Relaxed structures: In2GaSb3

A uniaxial stress strained In2GaSb3 along [0001]. Positive strain is tensile. Indices refer to the conventional cell of the ordered crystal (P3m1). On the cubic axes of the simpler crystal in which Ga and In aren't told apart, [0001] is of the type <111>. The atoms and the rest of the lattice relaxed, so that the only stress is the imposed one.

In2GaSb3 (P3m1), -1% uniaxial strain along [0001], relaxed in PBEsol (VASP):
{"group": "P3m1", "cell": {"a": 4.528, "c": 10.969}, "sites": [["Ga", "1b", "1/3", "2/3", 0.6653], ["In", "1a", 0, 0, 0.9947], ["In", "1c", "2/3", "1/3", 0.3389], ["Sb", "1a", 0, 0, 0.2499], ["Sb", "1b", "1/3", "2/3", 0.9061], ["Sb", "1c", "2/3", "1/3", 0.5951]]}

In2GaSb3 (P3m1), -2% uniaxial strain along [0001], relaxed in PBEsol (VASP):
{"group": "P3m1", "cell": {"a": 4.54, "c": 10.858}, "sites": [["Ga", "1b", "1/3", "2/3", 0.6645], ["In", "1a", 0, 0, 0.9938], ["In", "1c", "2/3", "1/3", 0.3382], ["Sb", "1a", 0, 0, 0.2507], ["Sb", "1b", "1/3", "2/3", 0.9068], ["Sb", "1c", "2/3", "1/3", 0.5959]]}

In2GaSb3 (P3m1), -3% uniaxial strain along [0001], relaxed in PBEsol (VASP):
{"group": "P3m1", "cell": {"a": 4.552, "c": 10.747}, "sites": [["Ga", "1b", "1/3", "2/3", 0.6637], ["In", "1a", 0, 0, 0.9929], ["In", "1c", "2/3", "1/3", 0.3374], ["Sb", "1a", 0, 0, 0.2515], ["Sb", "1b", "1/3", "2/3", 0.9076], ["Sb", "1c", "2/3", "1/3", 0.5968]]}

In2GaSb3 (P3m1), -3% uniaxial strain along [0001], other dimensions held, relaxed in PBEsol (VASP):
{"group": "P3m1", "cell": {"a": 4.516, "c": 10.747}, "sites": [["Ga", "1b", "1/3", "2/3", 0.6638], ["In", "1a", 0, 0, 0.9934], ["In", "1c", "2/3", "1/3", 0.3381], ["Sb", "1a", 0, 0, 0.2511], ["Sb", "1b", "1/3", "2/3", 0.907], ["Sb", "1c", "2/3", "1/3", 0.5966]]}
